Computed properties of K2Au8SnGe3 (Fmm2)

K2Au8SnGe3 was built from KAu4Sn2 (I-4c2) by replacing 75% of the Sn by Ge in an ordered pattern.

How was it computed?
We optimised the atoms and lattice with plane-wave PBE in VASP, keeping the symmetry. For comparison we relaxed it with the machine-learned potential PET-OMAD-S.

Computing times, on virtual CPUs of a shared server
Method | k-points | One run
PBE (VASP) | 5×5×5 | 3.5 min on 4 CPUs
PET-OMAD-S | n/a | under 1 s on 1 CPU
One run is the wall time to compute the 14-atom cell from scratch, at fixed geometry with those k-points, plus any analysis of its bands, orbitals and charges, which differs between methods.

A machine-learned potential finds that this structure, once disturbed, distorts and gains at least 35 meV per atom. The density of states is a broadened average over interpolated bands, and can be 20% or more from the value at the Fermi level itself.

Where are the atoms?
data_K2Au8SnGe3
_symmetry_space_group_name_H-M 'Fmm2'
_symmetry_Int_Tables_number 42
_cell_length_a 8.097
_cell_length_b 12.736
_cell_length_c 12.579
_cell_angle_alpha 90
_cell_angle_beta 90
_cell_angle_gamma 90
loop_
_atom_site_label
_atom_site_fract_x
_atom_site_fract_y
_atom_site_fract_z
K1 0.25 0.25 0.4983
Ge1 0 0.1374 0.25
Ge2 0 0 0.6149
Sn1 0 0 0.8916
Au1 0.3299 0.1523 0.2469
Au2 0.1652 0 0.401
Au3 0.1707 0 0.1037

What does the calculation predict?
Method | Formation energy (eV/atom) | Volume per atom (Å³) | Density of states within 0.4 eV of E_F (states/eV per atom)
PBE | −0.152 | 23.16 | 0.33
PET-OMAD-S | −0.136 | 21.56 | n/a

It has no band gap in PBE.

What is known of its stability?
At 0 K, PET-OMAD-S finds it unstable, with imaginary vibration at the zone centre (down to 44i cm⁻¹).